Relaxed structures: HfSn3S6Se2

In HfSn3S6Se2, every Hf atom was replaced by Ti, Zr or Mo. Each began in the structure of HfSn3S6Se2, and the atoms and the lattice relaxed within its symmetry.

HfSn3S6Se2 (C2/m), relaxed in r2SCAN (our DFT code):
{"group": "C2/m", "cell": {"a": 12.824, "b": 7.512, "c": 7.395, "beta": 124.41}, "sites": [["Hf", "2b", 0, 0.5, 0], ["S", "4i", 0.2436, 0.5, 0.733], ["S", "8j", 0.0043, 0.2616, 0.2518], ["Se", "4i", 0.2436, 0, 0.7546], ["Sn", "2d", 0, 0.5, 0.5], ["Sn", "4f", 0.25, 0.25, 0.5]]}

HfSn3S6Se2 (C2/m), relaxed in PBEsol (our DFT code):
{"group": "C2/m", "cell": {"a": 12.71, "b": 7.456, "c": 7.312, "beta": 124.54}, "sites": [["Hf", "2b", 0, 0.5, 0], ["S", "4i", 0.2454, 0.5, 0.7381], ["S", "8j", 0.002, 0.259, 0.2484], ["Se", "4i", 0.2423, 0, 0.758], ["Sn", "2d", 0, 0.5, 0.5], ["Sn", "4f", 0.25, 0.25, 0.5]]}

HfSn3S6Se2 (C2/m), relaxed in rev-vdW-DF2 (CP2K):
{"group": "C2/m", "cell": {"a": 12.914, "b": 7.587, "c": 7.383, "beta": 124.74}, "sites": [["Hf", "2b", 0, 0.5, 0], ["S", "4i", 0.2468, 0.5, 0.7504], ["S", "8j", 0.0001, 0.2593, 0.2427], ["Se", "4i", 0.2429, 0, 0.7261], ["Sn", "2d", 0, 0.5, 0.5], ["Sn", "4e", 0.25, 0.25, 0]]}

TiSn3S6Se2 (C2/m), relaxed in PBEsol (our DFT code):
{"group": "C2/m", "cell": {"a": 12.456, "b": 7.462, "c": 7.167, "beta": 124.04}, "sites": [["S", "4i", 0.2488, 0.5, 0.751], ["S", "8j", 0.0004, 0.2656, 0.2369], ["Se", "4i", 0.2486, 0, 0.7297], ["Sn", "2d", 0, 0.5, 0.5], ["Sn", "4e", 0.25, 0.25, 0], ["Ti", "2b", 0, 0.5, 0]]}

TiSn3S6Se2 (C2/m), relaxed in rev-vdW-DF2 (CP2K):
{"group": "C2/m", "cell": {"a": 12.585, "b": 7.595, "c": 7.263, "beta": 123.67}, "sites": [["S", "4i", 0.2499, 0.5, 0.7491], ["S", "8j", 0.0022, 0.2661, 0.2358], ["Se", "4i", 0.248, 0, 0.7293], ["Sn", "2d", 0, 0.5, 0.5], ["Sn", "4e", 0.25, 0.25, 0], ["Ti", "2b", 0, 0.5, 0]]}

ZrSn3S6Se2 (C2/m), relaxed in r2SCAN (our DFT code):
{"group": "C2/m", "cell": {"a": 12.827, "b": 7.512, "c": 7.429, "beta": 124.23}, "sites": [["S", "4i", 0.2432, 0.5, 0.7316], ["S", "8j", 0.0048, 0.2605, 0.2545], ["Se", "4i", 0.2419, 0, 0.7521], ["Sn", "2d", 0, 0.5, 0.5], ["Sn", "4f", 0.25, 0.25, 0.5], ["Zr", "2b", 0, 0.5, 0]]}

ZrSn3S6Se2 (C2/m), relaxed in PBEsol (our DFT code):
{"group": "C2/m", "cell": {"a": 12.707, "b": 7.454, "c": 7.337, "beta": 124.43}, "sites": [["S", "4i", 0.2451, 0.5, 0.7372], ["S", "8j", 0.0023, 0.2579, 0.2505], ["Se", "4i", 0.2407, 0, 0.7558], ["Sn", "2d", 0, 0.5, 0.5], ["Sn", "4f", 0.25, 0.25, 0.5], ["Zr", "2b", 0, 0.5, 0]]}

ZrSn3S6Se2 (C2/m), relaxed in rev-vdW-DF2 (CP2K):
{"group": "C2/m", "cell": {"a": 12.948, "b": 7.588, "c": 7.411, "beta": 124.8}, "sites": [["S", "4i", 0.2465, 0.5, 0.7422], ["S", "8j", 0.0002, 0.2575, 0.2454], ["Se", "4i", 0.241, 0, 0.7574], ["Sn", "2d", 0, 0.5, 0.5], ["Sn", "4f", 0.25, 0.25, 0.5], ["Zr", "2b", 0, 0.5, 0]]}

MoSn3S6Se2 (C2/m), relaxed in rev-vdW-DF2 (CP2K):
{"group": "C2/m", "cell": {"a": 12.784, "b": 7.609, "c": 7.346, "beta": 124.36}, "sites": [["Mo", "2b", 0, 0.5, 0], ["S", "4i", 0.2482, 0, 0.2524], ["S", "8j", 0.0007, 0.2697, 0.2304], ["Se", "4i", 0.2453, 0.5, 0.2665], ["Sn", "2d", 0, 0.5, 0.5], ["Sn", "4e", 0.25, 0.25, 0]]}

TiSn3S6Se2 (C2/m), held on the lattice of HfSn3S6Se2, relaxed in r2SCAN (our DFT code):
{"group": "C2/m", "cell": {"a": 12.824, "b": 7.512, "c": 7.395, "beta": 124.4}, "sites": [["S", "4i", 0.2434, 0.5, 0.7329], ["S", "8j", 0.0041, 0.2693, 0.2432], ["Se", "4i", 0.2497, 0, 0.7609], ["Sn", "2d", 0, 0.5, 0.5], ["Sn", "4f", 0.25, 0.25, 0.5], ["Ti", "2b", 0, 0.5, 0]]}

TiSn3S6Se2 (C2/m), held on the lattice of HfSn3S6Se2, relaxed in PBEsol (our DFT code):
{"group": "C2/m", "cell": {"a": 12.71, "b": 7.456, "c": 7.312, "beta": 124.54}, "sites": [["S", "4i", 0.2453, 0.5, 0.7384], ["S", "8j", 0.0018, 0.2676, 0.239], ["Se", "4i", 0.2491, 0, 0.7647], ["Sn", "2d", 0, 0.5, 0.5], ["Sn", "4f", 0.25, 0.25, 0.5], ["Ti", "2b", 0, 0.5, 0]]}

TiSn3S6Se2 (C2/m), held on the lattice of HfSn3S6Se2, relaxed in rev-vdW-DF2 (CP2K):
{"group": "C2/m", "cell": {"a": 12.915, "b": 7.587, "c": 7.384, "beta": 124.74}, "sites": [["S", "4i", 0.2467, 0.5, 0.7496], ["S", "8j", 0.0004, 0.2674, 0.2344], ["Se", "4i", 0.2485, 0, 0.732], ["Sn", "2d", 0, 0.5, 0.5], ["Sn", "4e", 0.25, 0.25, 0], ["Ti", "2b", 0, 0.5, 0]]}
